Relaxed structures: MgTl

In MgTl, a fraction x of the Tl atoms was replaced by Ag. Every composition used one cell of 8 atoms with 4 of these sites, and the atoms and the lattice relaxed.

MgTl (Pm-3m), relaxed in RPBE (SIESTA):
{"group": "Pm-3m", "cell": {"a": 3.771}, "sites": [["Mg", "1a", 0, 0, 0], ["Tl", "1b", 0.5, 0.5, 0.5]]}

Mg4TlAg3 (Im-3m), relaxed in LDA (ABINIT):
{"group": "Im-3m", "cell": {"a": 6.617}, "sites": [["Ag", "6b", 0, 0, 0.5], ["Mg", "8c", 0.25, 0.25, 0.25], ["Tl", "2a", 0, 0, 0]]}

Mg4TlAg3 (Im-3m), relaxed in r2SCAN (VASP):
{"group": "Im-3m", "cell": {"a": 6.741}, "sites": [["Ag", "6b", 0, 0, 0.5], ["Mg", "8c", 0.25, 0.25, 0.25], ["Tl", "2a", 0, 0, 0]]}

Mg4TlAg3 (Im-3m), relaxed in RPBE (SIESTA):
{"group": "Im-3m", "cell": {"a": 6.927}, "sites": [["Ag", "6b", 0, 0, 0.5], ["Mg", "8c", 0.25, 0.25, 0.25], ["Tl", "2a", 0, 0, 0]]}

MgAg (Pm-3m), relaxed in RPBE (SIESTA):
{"group": "Pm-3m", "cell": {"a": 3.387}, "sites": [["Ag", "1b", 0.5, 0.5, 0.5], ["Mg", "1a", 0, 0, 0]]}
